Relaxed structures: Y3Sc2GaN6

Biaxial strain was applied to Y3Sc2GaN6 in the (11-20) plane. Positive strain is tensile. The atoms and the rest of the lattice relaxed, so that the only stress is the imposed one.

Y3Sc2GaN6 (P3m1), -1.6% biaxial strain in the (11-20) plane, relaxed in PBEsol (VASP):
{"group": "Cm", "cell": {"a": 5.613, "b": 3.331, "c": 15.621, "beta": 90.0}, "sites": [["Ga", "2a", 0.3378, 0, 0.3427], ["N", "2a", 0.0109, 0, 0.2717], ["N", "2a", 0.1595, 0.5, 0.4169], ["N", "2a", 0.1664, 0.5, 0.9138], ["N", "2a", 0.3265, 0, 0.5736], ["N", "2a", 0.3392, 0, 0.0945], ["N", "2a", 0.4937, 0.5, 0.7334], ["Sc", "2a", 0.1615, 0.5, 0.652], ["Sc", "2a", 0.4951, 0.5, 0.4922], ["Y", "2a", 0.0032, 0, 0.003], ["Y", "2a", 0.1751, 0.5, 0.1841], ["Y", "2a", 0.331, 0, 0.8221]]}

Y3Sc2GaN6 (P3m1), -0.8% biaxial strain in the (11-20) plane, relaxed in PBEsol (VASP):
{"group": "Cm", "cell": {"a": 5.659, "b": 3.311, "c": 15.748, "beta": 90.0}, "sites": [["Ga", "2a", 0.3358, 0, 0.3426], ["N", "2a", 0.0056, 0, 0.2714], ["N", "2a", 0.1629, 0.5, 0.4168], ["N", "2a", 0.1665, 0.5, 0.9138], ["N", "2a", 0.3298, 0, 0.5737], ["N", "2a", 0.3363, 0, 0.0943], ["N", "2a", 0.4968, 0.5, 0.7335], ["Sc", "2a", 0.164, 0.5, 0.6523], ["Sc", "2a", 0.4975, 0.5, 0.4924], ["Y", "2a", 0.0016, 0, 0.003], ["Y", "2a", 0.171, 0.5, 0.1839], ["Y", "2a", 0.3321, 0, 0.8223]]}

Y3Sc2GaN6 (P3m1), +0.8% biaxial strain in the (11-20) plane, relaxed in PBEsol (VASP):
{"group": "Cm", "cell": {"a": 5.75, "b": 3.276, "c": 16.002, "beta": 90.0}, "sites": [["Ga", "2a", 0.1716, 0.5, 0.6577], ["N", "2a", 0.006, 0, 0.7292], ["N", "2a", 0.1626, 0.5, 0.4259], ["N", "2a", 0.1697, 0.5, 0.906], ["N", "2a", 0.3288, 0, 0.583], ["N", "2a", 0.333, 0, 0.0862], ["N", "2a", 0.4964, 0.5, 0.266], ["Sc", "2a", 0.3303, 0, 0.3473], ["Sc", "2a", 0.4973, 0.5, 0.5073], ["Y", "2a", 0.0015, 0, 0.9972], ["Y", "2a", 0.1651, 0.5, 0.1774], ["Y", "2a", 0.3377, 0, 0.8168]]}

Y3Sc2GaN6 (P3m1), +1.6% biaxial strain in the (11-20) plane, relaxed in PBEsol (VASP):
{"group": "Cm", "cell": {"a": 5.796, "b": 3.258, "c": 16.129, "beta": 90.0}, "sites": [["Ga", "2a", 0.1921, 0.5, 0.6585], ["N", "2a", 0.0139, 0, 0.7295], ["N", "2a", 0.1554, 0.5, 0.4252], ["N", "2a", 0.1727, 0.5, 0.9062], ["N", "2a", 0.3192, 0, 0.5822], ["N", "2a", 0.3316, 0, 0.0859], ["N", "2a", 0.4908, 0.5, 0.2654], ["Sc", "2a", 0.3251, 0, 0.3472], ["Sc", "2a", 0.4929, 0.5, 0.5071], ["Y", "2a", 0.0022, 0, 0.9977], ["Y", "2a", 0.162, 0.5, 0.1776], ["Y", "2a", 0.3422, 0, 0.8176]]}

Y3Sc2GaN6 (P3m1), +1.6% biaxial strain in the (11-20) plane, other dimensions held, relaxed in PBEsol (VASP):
{"group": "Cm", "cell": {"a": 5.796, "b": 3.293, "c": 16.129, "beta": 90.0}, "sites": [["Ga", "2a", 0.1831, 0.5, 0.6582], ["N", "2a", 0.0086, 0, 0.7296], ["N", "2a", 0.1594, 0.5, 0.4254], ["N", "2a", 0.1705, 0.5, 0.9062], ["N", "2a", 0.3243, 0, 0.5825], ["N", "2a", 0.3323, 0, 0.086], ["N", "2a", 0.4942, 0.5, 0.2654], ["Sc", "2a", 0.3281, 0, 0.3471], ["Sc", "2a", 0.4954, 0.5, 0.5072], ["Y", "2a", 0.0014, 0, 0.9975], ["Y", "2a", 0.1638, 0.5, 0.1774], ["Y", "2a", 0.3389, 0, 0.8174]]}
